Relaxed structures: MgIn8

In MgIn8, one Mg atom in 4 was replaced by Cu, Zn or Sn. All runs used one cell of 36 atoms, in which the atoms and the lattice relaxed.

MgIn8 (I4/mmm), relaxed in r2SCAN:
{"group": "I4/mmm", "cell": {"a": 9.652, "c": 4.932}, "sites": [["In", "8h", 0.1645, 0.1645, 0.5], ["In", "8i", 0, 0.3311, 0], ["Mg", "2a", 0, 0, 0]]}

MgIn8 (I4/mmm), relaxed in PBEsol:
{"group": "I4/mmm", "cell": {"a": 9.59, "c": 4.886}, "sites": [["In", "8h", 0.165, 0.165, 0.5], ["In", "8i", 0, 0.3316, 0], ["Mg", "2a", 0, 0, 0]]}

MgIn8 (I4/mmm), relaxed in r2SCAN+D3(BJ)-ATM:
{"group": "I4/mmm", "cell": {"a": 9.576, "c": 4.914}, "sites": [["In", "8h", 0.1646, 0.1646, 0.5], ["In", "8i", 0, 0.3311, 0], ["Mg", "2a", 0, 0, 0]]}

Cu substituting for Mg in MgIn8 (I4/mmm), 1 in 4, relaxed in r2SCAN:
{"group": "I4/mmm", "cell": {"a": 13.447, "c": 10.047}, "sites": [["Cu", "2a", 0, 0, 0], ["In", "8h", 0.1494, 0.1494, 0], ["In", "8h", 0.1717, 0.1717, 0.5], ["In", "8i", 0, 0.3332, 0], ["In", "8j", 0, 0.3361, 0.5], ["In", "16k", 0.1665, 0.3335, 0.25], ["In", "16n", 0, 0.1629, 0.2549], ["Mg", "2b", 0, 0, 0.5], ["Mg", "4d", 0, 0.5, 0.25]]}

Cu substituting for Mg in MgIn8 (I4/mmm), 1 in 4, relaxed in PBEsol:
{"group": "I4/mmm", "cell": {"a": 13.351, "c": 9.957}, "sites": [["Cu", "2a", 0, 0, 0], ["In", "8h", 0.1504, 0.1504, 0], ["In", "8h", 0.1718, 0.1718, 0.5], ["In", "8i", 0, 0.3335, 0], ["In", "8j", 0, 0.3352, 0.5], ["In", "16k", 0.1666, 0.3334, 0.25], ["In", "16n", 0, 0.1629, 0.2535], ["Mg", "2b", 0, 0, 0.5], ["Mg", "4d", 0, 0.5, 0.25]]}

Cu substituting for Mg in MgIn8 (I4/mmm), 1 in 4, relaxed in r2SCAN+D3(BJ)-ATM:
{"group": "I4/mmm", "cell": {"a": 13.363, "c": 9.975}, "sites": [["Cu", "2a", 0, 0, 0], ["In", "8h", 0.1504, 0.1504, 0], ["In", "8h", 0.1712, 0.1712, 0.5], ["In", "8i", 0, 0.3333, 0], ["In", "8j", 0, 0.3359, 0.5], ["In", "16k", 0.1665, 0.3335, 0.25], ["In", "16n", 0, 0.1628, 0.2541], ["Mg", "2b", 0, 0, 0.5], ["Mg", "4d", 0, 0.5, 0.25]]}

Zn substituting for Mg in MgIn8 (I4/mmm), 1 in 4, relaxed in r2SCAN:
{"group": "I4/mmm", "cell": {"a": 13.612, "c": 9.868}, "sites": [["In", "8h", 0.1578, 0.1578, 0], ["In", "8h", 0.1685, 0.1685, 0.5], ["In", "8i", 0, 0.3338, 0], ["In", "8j", 0, 0.3354, 0.5], ["In", "16k", 0.1661, 0.3339, 0.25], ["In", "16n", 0, 0.1631, 0.2529], ["Mg", "2b", 0, 0, 0.5], ["Mg", "4d", 0, 0.5, 0.25], ["Zn", "2a", 0, 0, 0]]}

Zn substituting for Mg in MgIn8 (I4/mmm), 1 in 4, relaxed in PBEsol:
{"group": "I4/mmm", "cell": {"a": 13.518, "c": 9.782}, "sites": [["In", "8h", 0.1588, 0.1588, 0], ["In", "8h", 0.1685, 0.1685, 0.5], ["In", "8i", 0, 0.334, 0], ["In", "8j", 0, 0.3346, 0.5], ["In", "16k", 0.1662, 0.3338, 0.25], ["In", "16n", 0, 0.1633, 0.2516], ["Mg", "2b", 0, 0, 0.5], ["Mg", "4d", 0, 0.5, 0.25], ["Zn", "2a", 0, 0, 0]]}

Zn substituting for Mg in MgIn8 (I4/mmm), 1 in 4, relaxed in r2SCAN+D3(BJ)-ATM:
{"group": "I4/mmm", "cell": {"a": 13.506, "c": 9.829}, "sites": [["In", "8h", 0.1583, 0.1583, 0], ["In", "8h", 0.1683, 0.1683, 0.5], ["In", "8i", 0, 0.3339, 0], ["In", "8j", 0, 0.3353, 0.5], ["In", "16k", 0.1661, 0.3339, 0.25], ["In", "16n", 0, 0.1632, 0.2526], ["Mg", "2b", 0, 0, 0.5], ["Mg", "4d", 0, 0.5, 0.25], ["Zn", "2a", 0, 0, 0]]}

Sn substituting for Mg in MgIn8 (I4/mmm), 1 in 4, relaxed in r2SCAN:
{"group": "I4/mmm", "cell": {"a": 13.767, "c": 9.801}, "sites": [["In", "8h", 0.1657, 0.1657, 0.5], ["In", "8h", 0.1662, 0.1662, 0], ["In", "8i", 0, 0.3306, 0], ["In", "8j", 0, 0.3386, 0.5], ["In", "16k", 0.1661, 0.3339, 0.25], ["In", "16n", 0, 0.1646, 0.2536], ["Mg", "2b", 0, 0, 0.5], ["Mg", "4d", 0, 0.5, 0.25], ["Sn", "2a", 0, 0, 0]]}

Sn substituting for Mg in MgIn8 (I4/mmm), 1 in 4, relaxed in PBEsol:
{"group": "I4/mmm", "cell": {"a": 13.669, "c": 9.699}, "sites": [["In", "8h", 0.1655, 0.1655, 0.5], ["In", "8h", 0.1667, 0.1667, 0], ["In", "8i", 0, 0.3308, 0], ["In", "8j", 0, 0.3376, 0.5], ["In", "16k", 0.1662, 0.3338, 0.25], ["In", "16n", 0, 0.165, 0.2525], ["Mg", "2b", 0, 0, 0.5], ["Mg", "4d", 0, 0.5, 0.25], ["Sn", "2a", 0, 0, 0]]}

Sn substituting for Mg in MgIn8 (I4/mmm), 1 in 4, relaxed in r2SCAN+D3(BJ)-ATM:
{"group": "I4/mmm", "cell": {"a": 13.671, "c": 9.749}, "sites": [["In", "8h", 0.1658, 0.1658, 0.5], ["In", "8h", 0.1662, 0.1662, 0], ["In", "8i", 0, 0.3309, 0], ["In", "8j", 0, 0.3385, 0.5], ["In", "16k", 0.1661, 0.3339, 0.25], ["In", "16n", 0, 0.1647, 0.2537], ["Mg", "2b", 0, 0, 0.5], ["Mg", "4d", 0, 0.5, 0.25], ["Sn", "2a", 0, 0, 0]]}
